Relaxed structures: CoPt2Cu

In CoPt2Cu, a fraction x of the Cu atoms was replaced by Ni. Every composition used one cell of 12 atoms with 3 of these sites, and the atoms and the lattice relaxed.

CoPt2Cu (C2/m), spin-polarized, relaxed in r2SCAN:
{"group": "C2/m", "cell": {"a": 4.686, "b": 2.705, "c": 8.689, "beta": 100.38}, "sites": [["Co", "2a", 0, 0, 0], ["Cu", "2d", 0, 0.5, 0.5], ["Pt", "4i", 0.2491, 0.5, 0.2474]]}

CoPt2Cu (C2/m), spin-polarized, relaxed in PBEsol:
{"group": "C2/m", "cell": {"a": 4.652, "b": 2.687, "c": 8.615, "beta": 100.39}, "sites": [["Co", "2a", 0, 0, 0], ["Cu", "2d", 0, 0.5, 0.5], ["Pt", "4i", 0.2489, 0.5, 0.2467]]}

CoPt2Cu (C2/m), spin-polarized, relaxed in HSE06:
{"group": "C2/m", "cell": {"a": 4.733, "b": 2.732, "c": 8.752, "beta": 100.4}, "sites": [["Co", "2a", 0, 0, 0], ["Cu", "2d", 0, 0.5, 0.5], ["Pt", "4i", 0.2493, 0.5, 0.247]]}

CoPt2Cu (C2/m), spin-polarized, relaxed in HSE12:
{"group": "C2/m", "cell": {"a": 4.759, "b": 2.747, "c": 8.713, "beta": 100.52}, "sites": [["Co", "2a", 0, 0, 0], ["Cu", "2d", 0, 0.5, 0.5], ["Pt", "4i", 0.2489, 0.5, 0.2466]]}

Co3Pt6Cu2Ni (C2/m), spin-polarized, relaxed in PBEsol:
{"group": "C2/m", "cell": {"a": 4.646, "b": 8.049, "c": 8.595, "beta": 100.39}, "sites": [["Co", "2a", 0, 0, 0], ["Co", "4g", 0, 0.3338, 0], ["Cu", "4h", 0, 0.1668, 0.5], ["Ni", "2d", 0, 0.5, 0.5], ["Pt", "4i", 0.2478, 0.5, 0.2477], ["Pt", "8j", 0.2497, 0.3341, 0.7524]]}

Co3Pt6Cu2Ni (C2/m), spin-polarized, relaxed in HSE06:
{"group": "C2/m", "cell": {"a": 4.741, "b": 8.2, "c": 8.739, "beta": 100.09}, "sites": [["Co", "2a", 0, 0, 0], ["Co", "4g", 0, 0.3334, 0], ["Cu", "4h", 0, 0.1664, 0.5], ["Ni", "2d", 0, 0.5, 0.5], ["Pt", "4i", 0.2467, 0.5, 0.2474], ["Pt", "8j", 0.2461, 0.1664, 0.247]]}

Co3Pt6Cu2Ni (C2/m), spin-polarized, relaxed in HSE12:
{"group": "C2/m", "cell": {"a": 4.766, "b": 8.243, "c": 8.703, "beta": 100.2}, "sites": [["Co", "2a", 0, 0, 0], ["Co", "4g", 0, 0.3333, 0], ["Cu", "4h", 0, 0.1664, 0.5], ["Ni", "2d", 0, 0.5, 0.5], ["Pt", "4i", 0.2464, 0.5, 0.2469], ["Pt", "8j", 0.2456, 0.1664, 0.2466]]}

Co3Pt6CuNi2 (C2/m), spin-polarized, relaxed in PBEsol:
{"group": "C2/m", "cell": {"a": 4.637, "b": 8.033, "c": 8.585, "beta": 100.36}, "sites": [["Co", "2a", 0, 0, 0], ["Co", "4g", 0, 0.3335, 0], ["Cu", "2d", 0, 0.5, 0.5], ["Ni", "4h", 0, 0.1667, 0.5], ["Pt", "4i", 0.2491, 0, 0.7517], ["Pt", "8j", 0.2488, 0.1673, 0.2484]]}

CoPt2Ni (C2/m), spin-polarized, relaxed in r2SCAN:
{"group": "C2/m", "cell": {"a": 4.664, "b": 2.692, "c": 8.678, "beta": 100.33}, "sites": [["Co", "2a", 0, 0, 0], ["Ni", "2d", 0, 0.5, 0.5], ["Pt", "4i", 0.25, 0, 0.7502]]}

CoPt2Ni (started in C2/m), spin-polarized, relaxed in PBEsol:
{"group": "R-3m", "cell": {"a": 2.671, "c": 25.327}, "sites": [["Co", "3a", 0, 0, 0], ["Ni", "3b", 0, 0, 0.5], ["Pt", "6c", 0, 0, 0.2503]]}

CoPt2Ni (C2/m), spin-polarized, relaxed in HSE06:
{"group": "C2/m", "cell": {"a": 4.696, "b": 2.711, "c": 8.78, "beta": 100.28}, "sites": [["Co", "2a", 0, 0, 0], ["Ni", "2d", 0, 0.5, 0.5], ["Pt", "4i", 0.2499, 0, 0.7496]]}
